Crystal record: Tb3Y2Ru2O12 (C2/m)

This crystal was built from Y5Ru2O12 (C2/m) by replacing 60% of the Y by Tb in an ordered pattern.

We optimised the atoms and lattice with plane-wave PBEsol in our DFT code, keeping the symmetry. We then ran HLE17 (VASP) on the result. For comparison we relaxed it with the machine-learned potential SevenNet-l3i5.

Computing times, on virtual CPUs of a shared AMD EPYC server
Method | k-points | One run
PBEsol (our DFT code) | 7×7×5 | 63 s on 16 CPUs
HLE17 (VASP) | 7×7×5 | not given
HISS (our DFT code) | 4×4×3 | 37 min on 8 CPUs
SevenNet-l3i5 | n/a | under 1 s on 1 CPU
PBEsol+DMFT (w2dynamics) | 6×6×6 | not given
One run is the wall time to compute the 19-atom cell from scratch, at fixed geometry with those k-points, plus any analysis of its bands, orbitals and charges, which differs between methods. DMFT's k-points and times are for primitive cells, which can have fewer atoms, and one run covers its bands and all the iterations of its loop.

PBEsol often misses the gap of magnetic compounds like this one. PBEsol: Without U the 4f levels lie too near the Fermi level. HLE17: Without U the 4f levels lie too near the Fermi level. HLE17 is the meta-GGA TPSS with its exchange raised by a quarter and its correlation halved, for band gaps. Bulk Tb3Y2Ru2O12 was computed with parallel spins. At its relaxed geometry under PBEsol, the lower of two antiparallel starts ends within 15 meV per magnetic atom, so the true order is left open.

{"space_group": "C2/m (No. 12)", "abc_angstrom": [12.319, 5.579, 7.317], "angles": [90, 107.3, 90], "sites": [["O", "4i", 0.0006, 0, 0.2981], ["O", "4i", 0.4979, 0, 0.321], ["O", "8j", 0.1515, 0.2515, 0.0745], ["O", "8j", 0.331, 0.2487, 0.4133], ["Tb", "2a", 0, 0, 0], ["Y", "4i", 0.3035, 0, 0.1457], ["Tb", "4i", 0.3121, 0, 0.6623], ["Ru", "4h", 0, 0.2229, 0.5]]}

Method | Formation energy (eV/atom) | Spin moment per atom (μB) | Volume per atom (Å³) | Bulk modulus (GPa)
PBEsol | −2.804 | 1.03 | 12.64 | n/a
SevenNet-l3i5 | −2.697 | n/a | 13.42 | 158
HLE17 | n/a | 1.20 | n/a | n/a

It has no band gap in PBEsol, and the states at the Fermi level are mainly Tb f. r2SCAN in the program VASP has no result, as it failed a test of convergence. Dynamical mean-field theory (PBEsol+DMFT in w2dynamics; U = 4.8 eV and J = 0.62 eV on Ru d; a static U of 8 eV on O p; no 4f states) describes the paramagnet at 600 K. Such results depend on U and J, and some true Mott insulators stay metals. The paramagnet is a metal whose quasiparticles are damped, so its mass enhancement is rough. It has a mass enhancement of 2.3 and unscreened d moments of up to 0.9 μB.

At 0 K, SevenNet-l3i5 finds no imaginary vibration in a supercell of 76 atoms.